Relaxed structures: Al6Ge5

In Al6Ge5, one Al atom in 24 was replaced by Co or Ni. All runs used one cell of 44 atoms, in which the atoms and the lattice relaxed.

Co substituting for Al in Al6Ge5 (R-3c), 1 in 24, relaxed in r2SCAN:
44
Lattice="-0.0459 6.6144 7.7748 5.7621 3.3112 -7.8121 -5.6052 3.2739 -7.7123" pbc="T T T"
Ge 0.131 6.666 -13.818
Ge 0.177 6.926 -11.352
Al -1.569 4.995 -10.767
Al 2.395 5.888 -10.747
Co -0.04 9.175 -10.503
Al -1.612 7.613 -9.435
Al 0.512 4.211 -8.684
Al 1.846 8.171 -8.593
Ge 0.044 6.537 -7.949
Ge 2.003 3.122 -6.819
Al -3.382 4.087 -6.767
Ge 2.036 10.006 -6.795
Al 3.893 4.931 -6.705
Ge -3.96 6.683 -6.694
Al -0.439 10.889 -6.549
Ge 0.117 6.592 -5.502
Al -2.182 5.843 -5.066
Al 1.814 4.894 -4.919
Al 0.552 8.954 -4.919
Ge -1.687 3.308 -4.831
Ge -1.921 9.666 -4.767
Ge 3.848 6.442 -4.506
Ge -3.513 6.198 -2.976
Ge 1.754 9.995 -2.957
Ge 2 3.362 -2.927
Al -0.445 4.291 -2.831
Al 2.246 7.447 -2.816
Al -1.923 8.184 -2.627
Ge -0.009 6.633 -2.126
Al -4.64 7.718 -1.261
Ge 4.132 6.815 -1.071
Al 3.41 9.312 -1.101
Al 0.581 2.427 -1.028
Ge -2.021 10.062 -0.98
Ge -1.926 3.189 -0.897
Ge 0.1 6.566 0.337
Al 2.494 5.774 0.708
Al -0.549 8.945 0.86
Al -1.669 4.912 1.128
Al 1.793 8.153 2.933
Al -2.294 7.401 2.988
Al 0.397 4.125 3.131
Ge -0.02 6.564 3.614
Ge -0.036 6.716 6.094

Co substituting for Al in Al6Ge5 (R-3c), 1 in 24, relaxed in PBEsol:
44
Lattice="-0.0614 6.5967 7.7486 5.7217 3.3 -7.7955 -5.5481 3.2706 -7.6795" pbc="T T T"
Ge 0.134 6.685 -13.782
Ge 0.181 6.949 -11.312
Al 2.391 5.893 -10.751
Al -1.486 4.979 -10.745
Co 0.035 9.15 -10.434
Al -1.595 7.624 -9.364
Al 0.511 4.161 -8.658
Al 1.618 8.14 -8.555
Ge -0.08 6.408 -7.821
Ge 1.992 3.069 -6.804
Al -3.344 4.098 -6.755
Ge 2.038 10.024 -6.836
Al 3.839 4.951 -6.726
Ge -3.94 6.713 -6.677
Al -0.455 10.901 -6.56
Ge 0.216 6.584 -5.382
Al -2.12 5.89 -5.106
Al 0.579 8.986 -4.95
Al 1.835 4.804 -4.865
Ge -1.648 3.32 -4.838
Ge -1.909 9.629 -4.767
Ge 3.878 6.359 -4.454
Ge -3.387 6.045 -2.96
Ge 1.723 9.991 -2.962
Ge 1.978 3.315 -2.863
Al 2.226 7.431 -2.854
Al -0.467 4.319 -2.837
Al -1.901 8.139 -2.674
Ge 0.002 6.63 -2.073
Al -4.51 7.72 -1.333
Ge 4.141 6.839 -1.123
Al 3.374 9.312 -1.11
Al 0.495 2.451 -0.99
Ge -2.071 10.016 -1.017
Ge -1.994 3.252 -0.898
Ge 0.095 6.501 0.399
Al 2.517 5.788 0.654
Al -0.606 8.881 0.827
Al -1.701 4.86 1.188
Al 1.763 8.132 2.936
Al -2.285 7.384 2.957
Al 0.465 4.112 3.183
Ge -0.032 6.539 3.612
Ge -0.026 6.71 6.101

Co substituting for Al in Al6Ge5 (R-3c), 1 in 24, relaxed in r2SCAN+rVV10:
44
Lattice="-0.0468 6.6011 7.7587 5.7406 3.2982 -7.7914 -5.59 3.2656 -7.6942" pbc="T T T"
Ge 0.126 6.645 -13.779
Ge 0.171 6.912 -11.318
Al -1.562 4.98 -10.74
Al 2.385 5.875 -10.725
Co -0.049 9.152 -10.474
Al -1.626 7.596 -9.399
Al 0.503 4.198 -8.66
Al 1.829 8.145 -8.565
Ge 0.03 6.516 -7.923
Ge 1.995 3.109 -6.802
Ge 2.028 9.991 -6.782
Al -3.37 4.073 -6.75
Al 3.878 4.917 -6.686
Ge -3.945 6.666 -6.678
Al -0.45 10.863 -6.532
Ge 0.124 6.579 -5.48
Al -2.171 5.831 -5.057
Al 1.806 4.874 -4.903
Al 0.549 8.938 -4.908
Ge -1.676 3.299 -4.823
Ge -1.924 9.638 -4.754
Ge 3.832 6.425 -4.492
Ge -3.499 6.16 -2.969
Ge 1.988 3.347 -2.916
Ge 1.74 9.974 -2.946
Al -0.448 4.275 -2.82
Al 2.23 7.431 -2.812
Al -1.923 8.161 -2.624
Ge -0.017 6.613 -2.119
Al -4.608 7.705 -1.264
Ge 4.12 6.809 -1.073
Al 3.394 9.297 -1.098
Al 0.576 2.42 -1.019
Ge -2.026 10.031 -0.977
Ge -1.926 3.18 -0.895
Ge 0.092 6.546 0.342
Al 2.485 5.764 0.705
Al -0.554 8.918 0.859
Al -1.673 4.895 1.131
Al 1.784 8.134 2.931
Al -2.289 7.386 2.981
Al 0.405 4.115 3.127
Ge -0.024 6.547 3.609
Ge -0.028 6.698 6.088

Co substituting for Al in Al6Ge5 (R-3c), 1 in 24, relaxed in HSE06:
44
Lattice="-0.0924 6.6232 7.7545 5.7626 3.2624 -7.7809 -5.6265 3.2906 -7.6693" pbc="T T T"
Ge 0.113 6.648 -13.751
Ge 0.176 6.947 -11.291
Al -1.59 4.993 -10.728
Al 2.384 5.885 -10.729
Co -0.089 9.173 -10.416
Al -1.68 7.617 -9.358
Al 0.492 4.192 -8.624
Al 1.819 8.125 -8.467
Ge -0.006 6.512 -7.912
Ge 2.025 3.062 -6.802
Ge 2.012 10.062 -6.774
Al -3.376 4.062 -6.724
Al 3.897 4.904 -6.646
Ge -3.956 6.685 -6.638
Al -0.517 10.89 -6.515
Ge 0.12 6.585 -5.451
Al -2.17 5.83 -5.034
Al 1.797 4.857 -4.898
Al 0.506 8.967 -4.92
Ge -1.634 3.287 -4.836
Ge -1.997 9.659 -4.732
Ge 3.809 6.463 -4.467
Ge -3.576 6.042 -2.969
Ge 1.981 3.342 -2.899
Ge 1.65 9.996 -2.924
Al -0.468 4.254 -2.796
Al 2.166 7.44 -2.821
Al -1.96 8.152 -2.655
Ge -0.07 6.604 -2.114
Al -4.624 7.779 -1.274
Ge 4.106 6.824 -1.094
Al 3.359 9.317 -1.115
Al 0.545 2.428 -0.985
Ge -2.115 10.037 -0.981
Ge -1.976 3.168 -0.878
Ge 0.047 6.544 0.366
Al 2.454 5.79 0.702
Al -0.601 8.913 0.846
Al -1.732 4.922 1.163
Al 1.725 8.137 2.948
Al -2.348 7.411 3.02
Al 0.405 4.111 3.13
Ge -0.081 6.54 3.621
Ge -0.061 6.721 6.115

Ni substituting for Al in Al6Ge5 (R-3c), 1 in 24, relaxed in r2SCAN:
44
Lattice="0.0111 6.6107 7.8123 5.7577 3.3097 -7.808 -5.6294 3.2235 -7.7508" pbc="T T T"
Ge 0.105 6.589 -13.887
Ge 0.094 6.751 -11.409
Al -1.651 4.913 -10.823
Al 2.344 5.844 -10.761
Ni -0.148 9.017 -10.642
Al -1.671 7.508 -9.449
Al 0.534 4.161 -8.665
Al 1.778 8.187 -8.641
Ge 0.048 6.496 -7.973
Ge 1.997 3.07 -6.82
Al 3.869 4.884 -6.754
Ge 2.112 9.946 -6.75
Al -3.39 4.111 -6.745
Ge -3.988 6.643 -6.747
Al -0.36 10.808 -6.647
Ge 0.048 6.561 -5.519
Al -2.29 5.886 -4.952
Al 1.77 4.865 -4.943
Al 0.586 8.913 -4.89
Ge -1.745 3.312 -4.835
Ge -1.884 9.663 -4.846
Ge 3.811 6.406 -4.604
Ge 1.958 3.344 -2.925
Ge -3.64 6.413 -2.855
Ge 1.805 9.909 -2.905
Al -0.475 4.264 -2.835
Al 2.344 7.333 -2.755
Al -1.756 8.171 -2.775
Ge 0.052 6.586 -2.115
Al 0.525 2.398 -1.026
Ge 4.182 6.722 -1.018
Al -3.855 8.212 -0.976
Al 3.484 9.194 -1.044
Ge -1.977 3.175 -0.939
Ge -1.938 10.022 -0.933
Ge 0.092 6.551 0.363
Al 2.496 5.771 0.691
Al -0.496 8.92 0.935
Al -1.66 4.85 1.028
Al 1.807 8.126 2.993
Al 0.386 4.115 3.092
Al -2.253 7.372 3.058
Ge 0.005 6.531 3.668
Ge 0.012 6.654 6.15

Ni substituting for Al in Al6Ge5 (R-3c), 1 in 24, relaxed in PBEsol:
44
Lattice="0.0184 6.5966 7.8099 5.7219 3.2979 -7.7962 -5.5781 3.194 -7.7346" pbc="T T T"
Ge 0.127 6.579 -13.892
Ge 0.099 6.772 -11.408
Al -1.564 4.88 -10.841
Al 2.329 5.829 -10.764
Ni -0.094 8.986 -10.608
Al -1.667 7.499 -9.404
Al 0.557 4.122 -8.644
Al 1.64 8.158 -8.631
Ge -0.01 6.413 -7.902
Ge 1.992 3.002 -6.8
Al -3.332 4.1 -6.756
Al 3.82 4.873 -6.795
Ge -3.93 6.654 -6.774
Ge 2.104 9.885 -6.737
Al -0.358 10.785 -6.592
Ge 0.086 6.507 -5.446
Al 1.785 4.787 -4.908
Al -2.271 5.884 -4.945
Al 0.601 8.867 -4.868
Ge -1.713 3.298 -4.835
Ge -1.882 9.586 -4.835
Ge 3.837 6.333 -4.605
Ge 1.941 3.304 -2.877
Ge 1.788 9.881 -2.902
Al -0.492 4.273 -2.839
Ge -3.541 6.358 -2.815
Al 2.38 7.292 -2.769
Al -1.69 8.143 -2.751
Ge 0.106 6.557 -2.062
Al 0.473 2.397 -0.994
Ge -2.015 3.199 -0.95
Ge 4.276 6.754 -1.046
Al -3.816 8.164 -0.951
Al 3.448 9.19 -1.039
Ge -1.917 10.005 -0.953
Ge 0.101 6.497 0.431
Al 2.541 5.81 0.645
Al -0.518 8.877 0.924
Al -1.663 4.788 1.067
Al -2.236 7.341 3.043
Al 1.779 8.104 3.029
Al 0.449 4.085 3.104
Ge 0.006 6.484 3.676
Ge 0.013 6.643 6.161

Ni substituting for Al in Al6Ge5 (R-3c), 1 in 24, relaxed in r2SCAN+rVV10:
44
Lattice="0.0097 6.5996 7.7959 5.7369 3.2997 -7.7888 -5.612 3.2169 -7.7326" pbc="T T T"
Ge 0.102 6.576 -13.855
Ge 0.088 6.741 -11.383
Al -1.642 4.901 -10.801
Al 2.331 5.831 -10.736
Ni -0.142 8.99 -10.611
Al -1.679 7.498 -9.413
Al 0.534 4.147 -8.644
Al 1.752 8.17 -8.621
Ge 0.034 6.473 -7.947
Ge 1.99 3.055 -6.801
Al -3.379 4.107 -6.734
Al 3.85 4.875 -6.741
Ge -3.978 6.635 -6.737
Ge 2.101 9.923 -6.734
Al -0.366 10.788 -6.626
Ge 0.052 6.545 -5.5
Al 1.763 4.847 -4.927
Al -2.285 5.879 -4.945
Al 0.582 8.893 -4.878
Ge -1.741 3.308 -4.823
Ge -1.884 9.638 -4.833
Ge 3.801 6.386 -4.591
Ge 1.949 3.332 -2.915
Ge 1.793 9.891 -2.898
Al -0.478 4.258 -2.829
Ge -3.62 6.397 -2.846
Al 2.34 7.32 -2.752
Al -1.745 8.155 -2.765
Ge 0.057 6.571 -2.102
Al 0.516 2.393 -1.021
Ge 4.188 6.718 -1.025
Al -3.844 8.195 -0.972
Al 3.464 9.177 -1.037
Ge -1.98 3.173 -0.936
Ge -1.937 10.005 -0.933
Ge 0.092 6.536 0.37
Al 2.498 5.764 0.683
Al -0.504 8.901 0.935
Al -1.659 4.837 1.035
Al -2.248 7.361 3.048
Al 1.797 8.107 2.99
Al 0.391 4.105 3.089
Ge -0.001 6.513 3.661
Ge 0.009 6.641 6.138

Ni substituting for Al in Al6Ge5 (R-3c), 1 in 24, relaxed in HSE06:
44
Lattice="-0.0171 6.6334 7.7877 5.7658 3.2837 -7.7727 -5.6413 3.2323 -7.7042" pbc="T T T"
Ge 0.12 6.58 -13.815
Ge 0.083 6.763 -11.344
Al -1.645 4.918 -10.794
Al 2.337 5.843 -10.725
Ni -0.137 9 -10.525
Al -1.734 7.549 -9.363
Al 0.541 4.162 -8.618
Al 1.746 8.173 -8.581
Ge -0.007 6.487 -7.934
Ge 2.015 3.032 -6.791
Al -3.38 4.11 -6.698
Al 3.883 4.867 -6.683
Ge -4.007 6.654 -6.721
Ge 2.105 9.969 -6.723
Al -0.398 10.836 -6.585
Ge 0.06 6.566 -5.47
Al 1.756 4.846 -4.918
Al -2.277 5.898 -4.941
Al 0.555 8.926 -4.879
Ge -1.704 3.307 -4.807
Ge -1.94 9.643 -4.807
Ge 3.822 6.375 -4.514
Ge 1.949 3.339 -2.904
Ge -3.621 6.375 -2.854
Ge 1.738 9.926 -2.89
Al -0.5 4.261 -2.784
Al 2.307 7.342 -2.742
Al -1.769 8.188 -2.725
Ge 0.026 6.591 -2.093
Al 0.496 2.38 -1.007
Ge 4.208 6.766 -1.023
Al -3.909 8.211 -1.001
Al 3.443 9.219 -1.049
Ge -2.025 3.152 -0.903
Ge -1.988 10.075 -0.923
Ge 0.086 6.558 0.386
Al 2.492 5.789 0.678
Al -0.532 8.931 0.93
Al -1.674 4.864 1.056
Al 1.771 8.128 2.994
Al 0.396 4.109 3.093
Al -2.279 7.388 3.06
Ge -0.023 6.526 3.647
Ge -0.024 6.665 6.128
